Crystal record: ScGa2AlS6 (R3)

This crystal was derived from InGa2AlO6 (R3; itself made from Ga2O3 by substitution) by replacing O by S, then replacing In by Sc.

How was it computed?
We optimised the atoms and lattice with plane-wave LDA in VASP, keeping the symmetry. We then ran G0W0@PBE (VASP) on the result. For comparison we relaxed it with the machine-learned potential PET-MAD-S 1.6.

Computing times, on virtual CPUs of a shared server
Method | k-points | One run
LDA (VASP) | 5×5×5 | not given
r2SCAN (GPAW) | 5×5×5 | 15 min on 2 CPUs
G0W0@PBE (VASP) | 2×2×2 | not given
PET-MAD-S 1.6 | n/a | under 1 s on 1 CPU
One run is the wall time to compute the 10-atom cell from scratch, at fixed geometry with those k-points, plus any analysis of its bands, orbitals and charges, which differs between methods.

The G0W0@PBE k-mesh misses a band edge, which was reached by a step of 0.10 eV along the LDA bands. The formation energy's elemental references include the S8 molecule. In LDA, the valence edge lies off the points of symmetry and was only roughly located, which at times puts the hole mass 10% or more off.

Where are the atoms?
The crystal is trigonal (R3). Its primitive cell in extended XYZ format, in Å:
10
Lattice="3.0707 1.7729 5.5289 -3.0707 1.7729 5.5289 0 -3.5458 5.5289" pbc="T T T"
S 1.221 1.875 9.645
S -2.234 0.12 9.645
S 1.013 -1.995 9.645
S -1.184 -1.767 6.939
S -0.938 1.909 6.939
S 2.122 -0.142 6.939
Al 0 0 14.06
Ga 0 0 2.518
Ga 0 0 5.882
Sc 0 0 10.721

What is known of its stability?
At 0 K, PET-MAD-S 1.6 finds no imaginary vibration in a supercell of 80 atoms.

What does the calculation predict?
Property | Method and value
Band gap (eV) | LDA gives 0.86, G0W0@PBE gives 2.02
Formation energy (eV/atom) | LDA gives −1.108, PET-MAD-S 1.6 gives −1.148
Volume per atom (Å³) | LDA gives 18.06, PET-MAD-S 1.6 gives 18.71
Bulk modulus (GPa) | PET-MAD-S 1.6 gives 93
Harmonic-mean electron mass (m_e) | LDA gives 0.373
Harmonic-mean hole mass (m_e) | LDA gives 0.96

In LDA the gap is indirect; the valence edge is mainly S p; the conduction edge is mainly Ga s and Sc d.